Crystal record: CdHg3SSeTe2 (Amm2)

This crystal was derived from Zn4SSeTe2 (Amm2; itself made from ZnTe by substitution) by replacing Zn by Hg, then replacing 25% of the Hg by Cd in an ordered pattern.

How was it computed?
The geometry is from r2SCAN (our DFT code, 500 eV cutoff) under symmetry constraints. Values from the hybrid HSE06 (VASP) and PBEsol (our DFT code) follow a separate relaxation.

Computing times, on virtual CPUs of a shared AMD EPYC server
Method | k-points | One run
r2SCAN (our DFT code) | 5×3×3 | 72 s on 1 CPU
PBEsol (our DFT code) | 5×3×3 | 39 s on 1 CPU
SCAN (VASP) | 5×3×3 | not given
HSE06 (VASP) | 4×2×2 | not given
One run is the wall time to compute the 8-atom cell from scratch, at fixed geometry with those k-points, plus any analysis of its bands, orbitals and charges, which differs between methods. Semilocal runs correct the energies, forces and stresses of HSE06 (VASP) for a coarse k-mesh, and a single run's time leaves them out.

Spin-orbit coupling is left out of the properties listed below, though the crystal holds Hg and Te. The formation energy's elemental references include the S8 molecule. The HSE06 k-mesh is coarse, which can put its gap about 0.1 eV off.

Where are the atoms?
The crystal is orthorhombic, Amm2 (No. 38), with a = 4.466 Å, b = 8.948 Å, c = 12.572 Å. Its sites are S 2b (1/2, 0, 0.3735); Cd 2a (0, 0, 0.2675); Hg 4e (1/2, 0.243, 0.4891), 2a (0, 0, 0.7553); Se 2b (1/2, 0, 0.8749); Te 4d (0, 0.246, 0.1253). Cd has 2 S at 2.60 and 2 Te at 2.84 Å.

What is known of its stability?
At 0 K, r2SCAN finds no imaginary vibration at the zone centre.

What does the calculation predict?
Property | Method and value
Band gap (eV) | r2SCAN gives 0.00, HSE06 gives 0.20, PBEsol gives 0.00
Formation energy (eV/atom) | r2SCAN gives −0.309, HSE06 gives −0.344, PBEsol gives −0.230
Volume per atom (Å³) | r2SCAN gives 31.40, HSE06 gives 31.30, PBEsol gives 30.54
Bulk modulus (GPa) | PBEsol gives 47
Shear modulus (GPa) | PBEsol gives 13
Debye temperature from elasticity (K) | PBEsol gives 143

It has no band gap in r2SCAN.